Relaxed structures: CaTi2O4

In CaTi2O4, one Ti atom in 12 was replaced by Ba, Ce or Gd. All runs used one cell of 42 atoms, in which the atoms and the lattice relaxed.

CaTi2O4 (Cmcm), relaxed in PBEsol:
{"group": "Cmcm", "cell": {"a": 3.025, "b": 9.698, "c": 10.016}, "sites": [["Ca", "4c", 0, 0.1197, 0.25], ["O", "4a", 0, 0, 0], ["O", "4c", 0, 0.4379, 0.25], ["O", "8f", 0, 0.2672, 0.6074], ["Ti", "8f", 0, 0.3757, 0.0648]]}

Ba substituting for Ti in CaTi2O4 (Cmcm), 1 in 12, relaxed in PBEsol:
42
Lattice="4.5606 4.9232 0.0285 -4.5606 4.9232 0.0285 0 0.0589 10.2692" pbc="T T T"
Ti 0.109 3.57 0.574
Ti 2.932 3.57 0.574
O -1.285 2.013 1.016
O -0.236 6.936 1.044
O 1.52 2.137 1.1
Ba -3.04 3.72 1.153
O -0.072 4.227 2.55
O 3.113 4.227 2.55
Ca 1.52 5.841 2.593
Ca -0.029 1.393 2.734
Ca -1.491 6.316 2.763
O -3.04 4.832 3.23
O -1.602 2.393 4.076
O 1.52 2.447 4.144
O 0.082 7.317 4.105
Ti -0.027 3.794 4.511
Ti 3.067 3.794 4.511
Ti -3.04 3.735 4.653
O 1.52 4.988 5.144
O -0.018 0.059 5.294
O -1.502 4.982 5.323
Ti -3.04 6.219 5.863
Ti 0.018 6.21 5.855
Ti 3.022 6.21 5.855
O -0.027 2.691 6.216
O -1.493 7.615 6.245
O 1.52 7.586 6.353
Ca 1.52 3.806 7.598
O -3.04 5.635 7.665
O 0.024 5.57 7.664
O 3.016 5.57 7.664
Ca -1.526 3.832 7.769
Ca 0.006 8.755 7.798
O 0.044 2.655 9.082
O 1.52 7.471 9.093
O -1.564 7.578 9.111
Ti -3.04 6.263 9.507
Ti 0.034 6.196 9.558
Ti 3.006 6.196 9.558
O -1.422 4.925 9.943
O 4.462 4.925 9.943
O 1.52 4.979 10.244

Ba substituting for Ti in CaTi2O4 (Cmcm), 1 in 12, relaxed in HSE06:
42
Lattice="4.6202 4.9648 -0.0214 -4.6202 4.9648 -0.0214 0 -0.0445 10.2394" pbc="T T T"
Ti 0.232 3.608 0.638
Ti 2.848 3.608 0.638
O -1.314 2.023 0.999
O 1.54 2.093 1.008
Ba -3.08 3.764 0.98
O -0.226 6.988 0.978
O -0.019 4.269 2.486
O 3.099 4.269 2.486
Ca 1.54 6.019 2.565
Ca -0.034 1.317 2.688
Ca -1.506 6.281 2.667
O -3.08 4.785 3.14
O -1.597 2.374 4.035
O 0.057 7.339 4.014
O 1.54 2.414 4.082
Ti -0.012 3.801 4.489
Ti 3.092 3.801 4.489
Ti -3.08 3.815 4.652
O 1.54 4.902 5.225
O -0.027 9.872 5.337
O -1.513 4.907 5.358
Ti 0.007 6.208 5.716
Ti 3.073 6.208 5.716
Ti -3.08 6.234 5.763
O -0.026 2.656 6.149
O -1.514 7.621 6.128
O 1.54 7.564 6.207
Ca 1.54 3.81 7.623
O -3.08 5.526 7.585
O -0.004 5.55 7.572
O 3.084 5.55 7.572
Ca -0.006 8.748 7.649
Ca -1.534 3.784 7.671
O 1.54 7.339 9.014
O -1.529 7.571 9.049
O -0.011 2.606 9.07
Ti -3.08 6.174 9.355
Ti -0.111 6.245 9.422
Ti 3.191 6.245 9.422
O -1.302 4.855 9.875
O 4.382 4.855 9.875
O 1.54 4.882 10.08

Gd substituting for Ti in CaTi2O4 (Cmcm), 1 in 12, spin-polarized, relaxed in PBEsol:
42
Lattice="4.5673 4.9059 0.008 -4.5673 4.9059 0.008 0 0.0165 10.1144" pbc="T T T"
Ti 0.057 3.658 0.623
Ti 2.988 3.658 0.623
Gd -3.045 3.634 0.826
O -1.399 2.136 1.07
O 1.522 2.241 1.071
O -0.124 7.042 1.078
O -0.038 4.26 2.509
O 3.083 4.26 2.509
Ca -0.009 1.262 2.615
Ca 1.522 5.928 2.619
Ca -1.514 6.168 2.623
O -3.045 4.537 2.811
O -1.559 2.325 3.993
O 1.522 2.34 4.02
O 0.036 7.231 4.001
Ti -0.015 3.721 4.427
Ti 3.06 3.721 4.427
Ti -3.045 3.701 4.489
O 1.522 4.928 5.044
O 0.001 0.028 5.11
O -1.523 4.934 5.118
Ti 0.007 6.142 5.716
Ti 3.037 6.142 5.716
Ti -3.045 6.154 5.734
O -0.011 2.641 6.136
O -1.512 7.547 6.144
O 1.522 7.525 6.183
Ca 1.522 3.766 7.535
Ca -1.528 3.754 7.6
O -0.009 5.517 7.564
O 3.054 5.517 7.564
O -3.045 5.553 7.577
Ca 0.006 8.66 7.608
O 0.011 2.647 8.993
O 1.522 7.448 8.96
O -1.534 7.552 9.001
Ti -0.009 6.131 9.412
Ti 3.054 6.131 9.412
Ti -3.045 6.212 9.392
O -1.471 4.916 9.983
O 4.516 4.916 9.983
O 1.522 4.927 10.077

Gd substituting for Ti in CaTi2O4 (Cmcm), 1 in 12, spin-polarized, relaxed in HSE06:
42
Lattice="4.6746 5.0209 0.0172 -4.6746 5.0209 0.0172 0 0.036 10.0674" pbc="T T T"
Ti 0.019 3.696 0.656
Ti 3.097 3.696 0.656
Gd -3.116 3.717 0.784
O 1.558 2.302 1.04
O -1.47 2.183 1.072
O -0.089 7.204 1.089
O -0.042 4.391 2.514
O 3.159 4.391 2.514
Ca -0.007 1.234 2.597
Ca 1.558 6.058 2.615
Ca -1.552 6.255 2.614
O -3.116 4.632 2.779
O -1.577 2.322 3.982
O 1.558 2.378 4.008
O 0.019 7.343 4
Ti -3.116 3.73 4.433
Ti -0.038 3.733 4.39
Ti 3.155 3.733 4.39
O 1.558 5.046 5.008
O -0.007 0.035 5.091
O -1.551 5.056 5.108
Ti -3.116 6.383 5.73
Ti -0.013 6.37 5.748
Ti 3.13 6.37 5.748
O -0.012 2.756 6.109
O 1.558 7.738 6.147
O -1.546 7.777 6.126
Ca 1.558 3.913 7.524
O -0.001 5.622 7.542
O 3.118 5.622 7.542
Ca -1.568 3.902 7.561
O -3.116 5.669 7.554
Ca 0.01 8.923 7.578
O 1.558 7.636 8.924
O 0.003 2.766 8.982
O -1.562 7.787 8.999
Ti -3.116 6.435 9.342
Ti -0.015 6.35 9.37
Ti 3.131 6.35 9.37
O -1.513 5.066 9.954
O 4.629 5.066 9.954
O 1.558 5.031 10.076
